Relaxed structures: AuGaO2

One point defect at a time was put into AuGaO2: Ga vacancy; Au vacancy; Ga-on-Au antisite. The perfect cell has 32 atoms. Its lattice was held, and the atoms relaxed.

A neutral Ga vacancy in AuGaO2 (P63/mmc), 32-atom cell, relaxed in PBE (VASP):
{"group": "P-3m1", "cell": {"a": 6.105, "c": 12.438}, "sites": [["Au", "2d", "1/3", "2/3", 0.7506], ["Au", "6i", 0.1714, 0.3427, 0.2453], ["Ga", "1b", 0, 0, 0.5], ["Ga", "3e", 0, 0.5, 0], ["Ga", "3f", 0, 0.5, 0.5], ["O", "2d", "1/3", "2/3", 0.5811], ["O", "2d", "1/3", "2/3", 0.9144], ["O", "6i", 0.1664, 0.3327, 0.4176], ["O", "6i", 0.1764, 0.3528, 0.0841]]}

A neutral Au vacancy in AuGaO2 (P63/mmc), 32-atom cell, relaxed in PBE (VASP):
{"group": "P-6m2", "cell": {"a": 6.105, "c": 12.438}, "sites": [["Au", "1c", "1/3", "2/3", 0], ["Au", "3j", 0.3364, 0.1682, 0], ["Au", "3k", 0.5007, 0.0013, 0.5], ["Ga", "2i", "2/3", "1/3", 0.2489], ["Ga", "6n", 0.1635, 0.327, 0.2532], ["O", "2g", 0, 0, 0.3259], ["O", "2h", "1/3", "2/3", 0.171], ["O", "6n", 0.3386, 0.1693, 0.1671], ["O", "6n", 0.501, 0.0019, 0.3329]]}

A neutral Ga-on-Au antisite in AuGaO2 (P63/mmc), 32-atom cell, relaxed in PBE (VASP):
{"group": "P-6m2", "cell": {"a": 6.105, "c": 12.438}, "sites": [["Au", "1c", "1/3", "2/3", 0], ["Au", "3j", 0.3351, 0.1675, 0], ["Au", "3k", 0.5, 0, 0.5], ["Ga", "1b", 0, 0, 0.5], ["Ga", "2i", "2/3", "1/3", 0.2491], ["Ga", "6n", 0.1657, 0.3315, 0.2488], ["O", "2g", 0, 0, 0.3272], ["O", "2h", "1/3", "2/3", 0.1702], ["O", "6n", 0.3359, 0.1679, 0.1687], ["O", "6n", 0.5002, 0.0004, 0.3313]]}
